Relaxed structures from a DFT study of As on Nb's site in LiNbO3 (R3c)

They can include metastable forms and reference structures, such as a clean host or a free molecule. Learned potentials proposed many of the starting structures, and made any amorphous part.

A periodic cell (1 As, 16 Li, 15 Nb and 48 O atoms, charge +2), relaxed in DD-RSH-CAM:
80
Lattice="-5.1376 -8.8986 0 -10.2753 0 0 -5.1376 -2.9662 -9.2559" pbc="T T T"
Li -7.749 -7.36 -9.201
Li -12.822 -7.34 -9.222
Li -10.155 -3.082 -9.246
Li -15.322 -3.04 -9.15
Nb -17.746 -10.35 -8.649
Nb -12.88 -10.281 -8.589
Nb -15.399 -5.982 -8.552
Nb -10.285 -5.949 -8.546
O -14.743 -4.525 -7.855
O -14.41 -10.663 -7.655
O -17.302 -8.876 -7.652
O -14.372 -7.284 -7.65
O -9.252 -7.219 -7.67
O -11.915 -6.209 -7.68
O -6.793 -6.205 -7.667
O -9.282 -10.574 -7.597
O -12.217 -8.896 -7.62
O -9.699 -4.43 -7.639
O -11.84 -2.776 -7.63
O -6.629 -2.824 -7.56
Li -12.959 -4.403 -7.11
Li -7.836 -4.609 -7.012
Li -15.365 -8.865 -6.858
Li -10.223 -8.789 -6.92
O -4.045 -2.516 -6.44
Nb -12.862 -7.36 -6.214
Nb -7.668 -7.411 -6.245
Nb -10.294 -2.973 -6.196
As -5.745 -2.774 -6.136
O -15.991 -10.329 -5.352
O -8.775 -8.676 -5.387
O -8.248 -5.868 -5.358
O -13.459 -5.789 -5.355
O -11.227 -10.282 -5.317
O -13.873 -8.639 -5.316
O -16.368 -7.66 -5.32
O -11.245 -7.606 -5.318
O -11.398 -4.196 -5.316
O -6.028 -4.163 -5.289
O -8.67 -3.241 -5.326
Li -10.125 -6.054 -4.696
Li -7.655 -10.137 -4.576
Li -15.343 -5.838 -4.598
Li -12.972 -10.295 -4.502
Nb -15.398 -8.874 -3.894
Nb -10.289 -8.885 -3.897
Nb -7.715 -4.452 -3.88
Nb -12.732 -4.615 -3.804
O -6.771 -9.157 -3.061
O -4.149 -4.707 -3.05
O -12.262 -2.985 -3.08
O -4.124 -1.321 -3.121
O -11.884 -9.129 -2.987
O -14.791 -7.377 -2.994
O -9.618 -7.407 -3.023
O -6.674 -5.73 -3.03
O -9.348 -4.741 -3.028
O -7.114 -2.946 -3.025
O -9.248 -1.27 -3.032
O -11.824 -5.901 -2.933
Li -7.652 -7.488 -2.387
Li -12.89 -7.552 -2.328
Li -5.108 -3.01 -2.314
Li -10.281 -2.889 -2.298
Nb -5.122 -5.969 -1.563
Nb -10.203 -5.923 -1.613
Nb -7.703 -1.513 -1.571
Nb -2.566 -1.516 -1.614
O -10.911 -4.508 -0.755
O -8.726 -2.845 -0.783
O -11.237 -1.817 -0.786
O -13.415 -8.877 -0.694
O -8.258 -8.891 -0.697
O -11.168 -7.299 -0.675
O -6.115 -7.254 -0.669
O -8.586 -6.161 -0.675
O -5.732 -4.442 -0.721
O -3.609 -2.777 -0.733
O -6.083 -1.747 -0.701
O -13.782 -6.214 -0.642

A periodic cell (1 As, 16 Li, 15 Nb and 48 O atoms, charge +1, net moment 1 μB), relaxed in DD-RSH-CAM:
80
Lattice="-5.1376 -8.8986 0 -10.2753 0 0 -5.1376 -2.9662 -9.2559" pbc="T T T"
Li -15.4 -11.842 -9.246
Nb -15.441 -5.969 -8.567
Nb -18.033 -10.41 -8.509
Nb -12.792 -10.405 -8.516
Nb -10.277 -5.904 -8.542
O -14.419 -10.643 -7.657
O -14.394 -7.203 -7.667
O -9.253 -7.202 -7.67
O -11.884 -6.183 -7.652
O -6.747 -6.183 -7.659
O -9.664 -4.41 -7.65
O -11.831 -2.76 -7.68
O -17.431 -8.891 -7.644
O -12.199 -8.894 -7.649
O -14.835 -4.372 -7.613
O -6.565 -2.773 -7.582
O -9.376 -10.717 -7.515
Li -10.215 -8.812 -7.035
Li -15.428 -8.915 -6.922
Li -12.83 -4.439 -6.907
Li -7.655 -4.44 -6.877
As -5.095 -3.136 -6.426
Nb -12.855 -7.432 -6.228
Nb -7.726 -7.41 -6.22
Nb -10.277 -2.949 -6.226
O -6.102 -4.204 -5.468
O -10.923 -10.562 -5.364
O -16.038 -10.337 -5.367
O -13.874 -8.714 -5.369
O -8.772 -8.701 -5.358
O -16.382 -7.652 -5.351
O -11.224 -7.746 -5.351
O -8.302 -5.878 -5.353
O -11.328 -4.229 -5.374
O -13.918 -3.239 -5.445
O -13.438 -5.933 -5.33
O -8.674 -3.195 -5.324
Li -5.156 -5.869 -4.694
Li -2.671 -1.53 -4.739
Li -10.277 -5.838 -4.625
Li -7.797 -1.492 -4.598
Nb -15.432 -8.88 -3.907
Nb -10.247 -8.813 -3.869
Nb -12.879 -4.433 -3.94
Nb -7.681 -4.405 -3.929
O -6.672 -5.711 -3.066
O -12.28 -2.895 -3.09
O -11.882 -9.112 -3.043
O -6.763 -9.11 -3.017
O -14.804 -7.383 -3.025
O -9.64 -7.341 -2.981
O -11.822 -5.677 -3.037
O -9.277 -4.663 -3.021
O -4.191 -4.692 -3.017
O -7.077 -2.892 -3.044
O -9.262 -1.277 -3.043
O -4.152 -1.267 -3.044
Li -10.276 -2.936 -2.382
Li -12.862 -7.384 -2.316
Li -7.654 -7.39 -2.298
Li -5.13 -2.955 -2.334
Nb -10.268 -5.917 -1.562
Nb -5.152 -5.91 -1.605
Nb -7.704 -1.465 -1.598
Nb -2.576 -1.482 -1.61
O -8.295 -8.872 -0.689
O -13.467 -8.844 -0.708
O -11.308 -7.171 -0.696
O -6.177 -7.223 -0.732
O -13.844 -6.187 -0.664
O -8.672 -6.163 -0.663
O -10.885 -4.376 -0.694
O -5.764 -4.407 -0.723
O -3.594 -2.768 -0.74
O -8.713 -2.732 -0.697
O -11.231 -1.724 -0.725
O -6.092 -1.693 -0.707
Li -15.432 -8.907 -0.1
Li -2.619 -4.463 -0.003
Li -7.691 -4.424 -0.01

A periodic cell (1 As, 16 Li, 15 Nb and 48 O atoms), relaxed in DD-RSH-CAM:
80
Lattice="-5.1376 -8.8986 0 -10.2753 0 0 -5.1376 -2.9662 -9.2559" pbc="T T T"
Li -5.143 -2.967 -9.25
Nb -18.019 -10.407 -8.529
Nb -12.806 -10.395 -8.53
Nb -15.419 -5.887 -8.528
Nb -10.276 -5.931 -8.529
O -14.433 -10.64 -7.666
O -17.408 -8.883 -7.663
O -12.251 -8.86 -7.679
O -14.404 -7.179 -7.662
O -9.275 -7.225 -7.652
O -11.896 -6.164 -7.656
O -6.758 -6.184 -7.684
O -9.661 -4.42 -7.652
O -11.825 -2.762 -7.679
O -9.348 -10.726 -7.574
O -14.894 -4.339 -7.575
O -6.589 -2.731 -7.571
Li -10.303 -8.985 -6.87
Li -15.415 -8.9 -6.938
Li -12.909 -4.372 -6.871
Li -7.617 -4.435 -6.872
As -5.143 -2.964 -6.291
Nb -12.854 -7.409 -6.233
Nb -7.708 -7.421 -6.233
Nb -10.275 -2.961 -6.234
O -10.831 -10.425 -5.442
O -16.025 -10.343 -5.367
O -13.862 -8.706 -5.369
O -11.235 -7.686 -5.357
O -16.364 -7.649 -5.361
O -8.284 -5.881 -5.368
O -11.324 -4.23 -5.366
O -6.113 -4.164 -5.44
O -13.897 -3.206 -5.44
O -8.712 -8.706 -5.34
O -13.464 -5.903 -5.34
O -8.665 -3.191 -5.333
Li -12.773 -10.402 -4.727
Li -5.158 -5.852 -4.72
Li -12.903 -1.533 -4.722
Li -10.276 -5.931 -4.6
Nb -15.415 -8.895 -3.908
Nb -10.266 -8.935 -3.941
Nb -12.886 -4.437 -3.943
Nb -7.678 -4.419 -3.942
O -11.902 -9.167 -3.075
O -9.695 -7.407 -3.051
O -6.67 -5.727 -3.072
O -9.292 -4.698 -3.055
O -12.263 -2.911 -3.074
O -6.757 -9.12 -3.027
O -14.793 -7.39 -3.025
O -11.847 -5.696 -3.049
O -4.199 -4.682 -3.021
O -7.093 -2.93 -3.018
O -9.281 -1.292 -3.024
O -4.131 -1.295 -3.018
Li -12.838 -7.407 -2.339
Li -7.716 -7.411 -2.342
Li -10.273 -2.977 -2.335
Li -5.139 -2.967 -2.324
Nb -10.277 -5.932 -1.595
Nb -5.152 -5.925 -1.609
Nb -7.7 -1.476 -1.608
Nb -2.575 -1.489 -1.607
O -13.455 -8.851 -0.719
O -8.296 -8.882 -0.692
O -11.309 -7.204 -0.723
O -6.163 -7.228 -0.719
O -13.828 -6.178 -0.685
O -8.664 -6.189 -0.716
O -10.864 -4.405 -0.723
O -5.757 -4.417 -0.725
O -3.579 -2.776 -0.725
O -8.719 -2.741 -0.693
O -11.22 -1.719 -0.713
O -6.092 -1.71 -0.718
Li -10.271 -8.884 0
Li -12.839 -4.46 -0.003
Li -7.72 -4.441 -0.007

A periodic cell (1 As, 16 Li, 15 Nb and 48 O atoms, charge -1, net moment 1 μB), relaxed in DD-RSH-CAM:
80
Lattice="-5.1376 -8.8986 0 -10.2753 0 0 -5.1376 -2.9662 -9.2559" pbc="T T T"
Li -5.146 -2.968 -9.038
Nb -18.003 -10.357 -8.546
Nb -12.86 -10.405 -8.544
Nb -15.385 -5.93 -8.547
Nb -10.277 -5.93 -8.541
O -9.316 -10.468 -7.756
O -14.687 -4.498 -7.76
O -6.83 -2.831 -7.762
O -14.517 -10.601 -7.675
O -12.234 -8.878 -7.65
O -17.339 -8.828 -7.673
O -14.394 -7.268 -7.671
O -9.259 -7.208 -7.663
O -11.893 -6.183 -7.668
O -6.749 -6.159 -7.652
O -9.682 -4.412 -7.665
O -11.849 -2.764 -7.65
Li -15.416 -8.9 -6.975
Li -10.306 -8.968 -6.937
Li -12.891 -4.388 -6.94
Li -7.633 -4.441 -6.942
Nb -12.857 -7.431 -6.252
Nb -7.692 -7.414 -6.252
Nb -10.289 -2.949 -6.25
As -5.14 -2.966 -5.948
O -8.721 -8.7 -5.362
O -11.234 -7.69 -5.36
O -13.455 -5.899 -5.363
O -8.279 -5.877 -5.366
O -11.326 -4.23 -5.368
O -8.663 -3.198 -5.358
O -10.919 -10.417 -5.289
O -16.03 -10.341 -5.347
O -13.862 -8.71 -5.347
O -16.361 -7.648 -5.342
O -6.074 -4.245 -5.286
O -13.841 -3.136 -5.288
Li -7.718 -10.375 -4.652
Li -15.407 -5.922 -4.65
Li -7.708 -1.492 -4.654
Li -10.277 -5.934 -4.636
Nb -15.415 -8.897 -3.914
Nb -10.265 -8.892 -3.915
Nb -12.846 -4.459 -3.913
Nb -7.721 -4.44 -3.915
O -9.655 -7.371 -3.067
O -11.835 -5.752 -3.066
O -9.342 -4.675 -3.067
O -11.888 -9.131 -3.037
O -6.762 -9.133 -3.043
O -14.803 -7.38 -3.04
O -6.705 -5.73 -3.037
O -4.191 -4.686 -3.042
O -12.239 -2.941 -3.037
O -7.1 -2.931 -3.037
O -9.269 -1.288 -3.038
O -4.13 -1.287 -3.037
Li -12.835 -7.413 -2.316
Li -7.715 -7.404 -2.315
Li -10.28 -2.979 -2.315
Li -5.139 -2.967 -2.305
Nb -10.279 -5.933 -1.607
Nb -5.141 -5.94 -1.599
Nb -7.718 -1.479 -1.602
Nb -2.566 -1.475 -1.599
O -8.357 -8.851 -0.773
O -11.276 -7.231 -0.763
O -13.769 -6.14 -0.769
O -8.657 -6.149 -0.76
O -10.904 -4.419 -0.764
O -8.714 -2.808 -0.773
O -13.448 -8.867 -0.723
O -6.154 -7.213 -0.728
O -5.744 -4.413 -0.728
O -3.587 -2.767 -0.728
O -11.237 -1.718 -0.72
O -6.095 -1.72 -0.721
Li -10.304 -8.884 -0.013
Li -7.703 -4.472 -0.014
Li -12.823 -4.432 -0.013

A periodic cell (1 As, 16 Li, 15 Nb and 48 O atoms, charge -2), relaxed in DD-RSH-CAM:
80
Lattice="-5.1376 -8.8986 0 -10.2753 0 0 -5.1376 -2.9662 -9.2559" pbc="T T T"
Li -5.146 -2.971 -8.937
Nb -12.898 -10.396 -8.576
Nb -17.974 -10.326 -8.577
Nb -15.369 -5.971 -8.577
Nb -10.273 -5.93 -8.554
O -9.297 -10.341 -7.857
O -14.585 -4.574 -7.862
O -6.941 -2.879 -7.867
O -14.55 -10.583 -7.694
O -17.301 -8.803 -7.696
O -14.388 -7.312 -7.692
O -9.246 -7.197 -7.672
O -11.886 -6.197 -7.678
O -6.731 -6.144 -7.65
O -9.692 -4.407 -7.675
O -12.228 -8.896 -7.649
O -11.864 -2.757 -7.647
Li -10.317 -8.966 -6.951
Li -15.414 -8.901 -6.996
Li -7.632 -4.451 -6.962
Li -12.879 -4.387 -6.958
Nb -12.851 -7.434 -6.258
Nb -7.686 -7.411 -6.261
Nb -10.292 -2.95 -6.259
As -5.136 -2.967 -5.988
O -8.702 -8.7 -5.372
O -11.234 -7.683 -5.373
O -13.459 -5.91 -5.375
O -8.279 -5.883 -5.377
O -11.313 -4.232 -5.377
O -8.665 -3.188 -5.37
O -16.032 -10.34 -5.347
O -13.857 -8.718 -5.347
O -16.352 -7.644 -5.342
O -10.917 -10.39 -5.194
O -6.086 -4.256 -5.181
O -13.815 -3.145 -5.186
Li -7.701 -1.492 -4.654
Li -7.714 -10.38 -4.646
Li -15.405 -5.92 -4.647
Li -10.271 -5.94 -4.628
Nb -15.411 -8.896 -3.93
Nb -10.284 -8.94 -3.925
Nb -12.871 -4.417 -3.924
Nb -7.666 -4.435 -3.928
O -6.757 -9.139 -3.052
O -9.661 -7.368 -3.1
O -11.828 -5.746 -3.092
O -9.333 -4.682 -3.093
O -11.893 -9.108 -3.004
O -14.805 -7.38 -3.05
O -6.715 -5.746 -3.005
O -4.189 -4.694 -3.029
O -12.213 -2.942 -3.006
O -7.102 -2.921 -3.027
O -9.263 -1.284 -3.047
O -4.119 -1.287 -3.025
Li -12.818 -7.384 -2.337
Li -7.745 -7.406 -2.338
Li -10.259 -3.006 -2.336
Li -5.137 -2.969 -2.314
Nb -10.278 -5.934 -1.673
Nb -5.135 -5.951 -1.601
Nb -7.726 -1.478 -1.602
Nb -2.555 -1.467 -1.597
O -8.388 -8.834 -0.828
O -11.269 -7.23 -0.794
O -8.657 -6.151 -0.793
O -13.735 -6.121 -0.823
O -10.898 -4.42 -0.798
O -8.707 -2.844 -0.824
O -13.45 -8.87 -0.723
O -6.144 -7.216 -0.728
O -5.735 -4.417 -0.726
O -3.582 -2.761 -0.726
O -11.232 -1.712 -0.721
O -6.097 -1.723 -0.721
Li -10.316 -8.883 -0.044
Li -7.696 -4.487 -0.044
Li -12.81 -4.424 -0.045

A periodic cell (1 As, 16 Li, 15 Nb and 48 O atoms, charge +2, net moment 2 μB), relaxed in DD-RSH-CAM:
80
Lattice="-5.1376 -8.8986 0 -10.2753 0 0 -5.1376 -2.9662 -9.2559" pbc="T T T"
Li -10.241 -3.014 -9.253
Li -12.834 -7.352 -9.242
Li -7.749 -7.425 -9.241
Nb -17.968 -10.387 -8.555
Nb -12.849 -10.351 -8.557
Nb -10.268 -5.94 -8.554
Nb -15.43 -5.886 -8.522
O -14.442 -10.653 -7.658
O -17.406 -8.868 -7.658
O -12.245 -8.877 -7.655
O -9.246 -7.203 -7.654
O -11.889 -6.201 -7.668
O -9.707 -4.406 -7.659
O -9.402 -10.638 -7.643
O -14.401 -7.139 -7.639
O -6.745 -6.115 -7.634
O -11.889 -2.773 -7.635
O -6.622 -2.779 -7.628
O -14.839 -4.285 -7.531
Li -10.26 -8.839 -6.953
Li -12.776 -4.553 -7.031
Li -7.808 -4.43 -6.989
Li -15.409 -8.889 -6.901
As -5.166 -2.851 -6.583
Nb -12.847 -7.419 -6.217
Nb -7.69 -7.415 -6.221
Nb -10.292 -2.956 -6.221
O -10.828 -10.549 -5.444
O -16.018 -10.334 -5.365
O -13.865 -8.705 -5.366
O -11.221 -7.713 -5.352
O -16.356 -7.649 -5.353
O -8.264 -5.85 -5.352
O -11.376 -4.226 -5.355
O -5.999 -4.094 -5.437
O -13.911 -3.031 -5.438
O -8.721 -8.676 -5.335
O -13.42 -5.882 -5.336
O -8.686 -3.239 -5.332
Li -10.279 -5.979 -4.68
Li -7.646 -1.551 -4.681
Li -7.684 -10.308 -4.607
Li -15.331 -5.946 -4.563
Nb -15.395 -8.908 -3.906
Nb -10.243 -8.907 -3.912
Nb -12.798 -4.512 -3.867
Nb -7.804 -4.472 -3.871
O -11.882 -9.193 -3.088
O -6.699 -5.724 -3.071
O -4.196 -4.687 -3.07
O -6.747 -9.153 -3.038
O -14.802 -7.381 -3.032
O -9.685 -7.417 -2.995
O -11.838 -5.774 -2.966
O -9.375 -4.699 -2.978
O -12.236 -2.959 -3.042
O -7.117 -2.962 -3.047
O -9.266 -1.295 -3.024
O -4.097 -1.309 -3.041
Li -5.14 -2.975 -2.382
Li -12.885 -7.485 -2.329
Li -7.659 -7.451 -2.342
Li -10.294 -2.905 -2.292
Nb -5.146 -5.915 -1.606
Nb -7.69 -1.487 -1.613
Nb -2.581 -1.499 -1.601
Nb -10.293 -5.936 -1.528
O -13.437 -8.843 -0.752
O -8.292 -8.888 -0.695
O -11.296 -7.234 -0.653
O -6.179 -7.215 -0.749
O -13.826 -6.175 -0.693
O -8.663 -6.178 -0.671
O -5.758 -4.409 -0.728
O -3.573 -2.787 -0.712
O -8.719 -2.723 -0.67
O -11.207 -1.727 -0.723
O -6.08 -1.718 -0.724
O -10.867 -4.423 -0.636
Li -15.416 -8.877 -0.258

A periodic cell (16 Li, 16 Nb and 48 O atoms), relaxed in DD-RSH-CAM:
80
Lattice="-5.1376 -8.8986 0 -10.2753 0 0 -5.1376 -2.9662 -9.2559" pbc="T T T"
Li -12.834 -7.401 -9.253
Li -10.256 -2.971 -9.254
Li -10.264 -11.836 -9.249
Li -7.707 -7.405 -9.245
Nb -12.837 -10.381 -8.552
Nb -17.976 -10.387 -8.547
Nb -15.404 -5.939 -8.547
Nb -10.268 -5.936 -8.547
O -14.459 -10.629 -7.674
O -9.326 -10.627 -7.688
O -17.37 -8.872 -7.668
O -12.23 -8.87 -7.666
O -14.396 -7.226 -7.671
O -9.257 -7.228 -7.673
O -11.889 -6.184 -7.675
O -6.754 -6.179 -7.673
O -14.799 -4.422 -7.666
O -9.661 -4.422 -7.666
O -11.826 -2.776 -7.67
O -6.685 -2.774 -7.675
Li -10.264 -8.915 -6.965
Li -15.395 -8.9 -6.93
Li -12.836 -4.444 -6.939
Li -7.683 -4.448 -6.939
Nb -12.839 -7.419 -6.233
Nb -7.705 -7.422 -6.231
Nb -10.269 -2.967 -6.232
Nb -5.131 -2.975 -6.233
O -16.016 -10.353 -5.355
O -10.879 -10.352 -5.364
O -13.857 -8.707 -5.359
O -8.718 -8.714 -5.359
O -16.363 -7.659 -5.351
O -13.45 -5.9 -5.361
O -8.319 -5.908 -5.352
O -11.288 -4.258 -5.363
O -6.151 -4.264 -5.374
O -13.787 -3.205 -5.354
O -8.646 -3.204 -5.354
O -11.226 -7.649 -5.346
Li -15.407 -5.924 -4.633
Li -10.255 -5.944 -4.632
Li -12.835 -1.492 -4.632
Li -7.701 -1.494 -4.638
Nb -15.406 -8.901 -3.913
Nb -10.268 -8.906 -3.921
Nb -12.832 -4.456 -3.921
Nb -7.706 -4.454 -3.915
O -6.686 -5.745 -3.05
O -11.894 -9.147 -3.046
O -6.756 -9.135 -3.041
O -14.79 -7.391 -3.034
O -9.664 -7.39 -3.045
O -11.824 -5.742 -3.045
O -9.323 -4.696 -3.049
O -4.185 -4.696 -3.049
O -12.234 -2.933 -3.046
O -7.094 -2.938 -3.042
O -9.267 -1.297 -3.037
O -4.124 -1.296 -3.042
Li -12.83 -7.431 -2.333
Li -7.7 -7.426 -2.332
Li -5.121 -2.983 -2.318
Li -10.277 -2.95 -2.293
Nb -10.272 -5.937 -1.602
Nb -5.133 -5.932 -1.606
Nb -7.699 -1.487 -1.605
Nb -2.566 -1.486 -1.605
O -13.447 -8.868 -0.73
O -8.315 -8.87 -0.727
O -11.293 -7.226 -0.739
O -6.152 -7.223 -0.731
O -13.797 -6.168 -0.719
O -8.656 -6.173 -0.724
O -10.879 -4.414 -0.735
O -5.742 -4.414 -0.737
O -8.715 -2.778 -0.731
O -3.578 -2.779 -0.731
O -11.223 -1.726 -0.73
O -6.085 -1.72 -0.719
